Computed properties of MnFe2Ni5 (Cmmm)

The starting structure is that of Ni3Fe (I4/mmm), with 1/6 of the Ni replaced by Mn in one ordered arrangement.

Method
We optimised the atoms and lattice with plane-wave PBEsol in VASP, keeping the symmetry. For comparison we relaxed it with the machine-learned potential SevenNet-l3i5.

Computing times, on virtual CPUs of a shared server
Method | k-points | Work | Runs | Total CPU time
PBEsol (VASP) | 5×5×5 to 10×10×8 | 3 cells of 8 to 32 atoms, relaxed, some with elastic constants | 46 | 52 h
SevenNet-l3i5 | n/a | 3 cells of 8 to 32 atoms, relaxed, some with phonons and elastic constants | 49 | 1 min
This crystal was computed as one of a series. A total includes any relaxation, mostly from another method's geometry, and further runs for band edges, spin states, other properties or references, whose cells and meshes can differ.

The formation energy's elemental references include antiferromagnetic fcc Mn. The density of states is a broadened average over interpolated bands, and can be 20% or more from the value at the Fermi level itself. Bulk MnFe2Ni5 was computed with parallel spins. At its relaxed geometry under PBEsol, one antiparallel start ends about 60 meV per magnetic atom higher, and no other order was tried. The k-mesh alone can make changes of about 3% in the density of states, so its trend here is hardly resolved.

Structure
The crystal is orthorhombic (Cmmm). Its primitive cell in extended XYZ format, in Å:
8
Lattice="2.4817 -3.4922 0 2.4817 3.4922 0 0 0 4.9848" pbc="T T T"
Mn 0 0 2.492
Fe 0 0 0
Fe 2.482 0 2.492
Ni 2.482 0 0
Ni 1.241 1.746 1.232
Ni 1.241 -1.746 1.232
Ni 1.241 -1.746 3.752
Ni 1.241 1.746 3.752

Properties
Property | Method and value
Formation energy (eV/atom) | PBEsol gives −0.025, SevenNet-l3i5 gives −0.057
Bulk modulus (GPa) | PBEsol gives 196, SevenNet-l3i5 gives 131
Density of states within 0.4 eV of E_F (states/eV per atom) | PBEsol gives 1.02
Shear modulus (GPa) | PBEsol gives 98, SevenNet-l3i5 gives 62

Stability
At 0 K, SevenNet-l3i5 finds no imaginary vibration in a supercell of 64 atoms.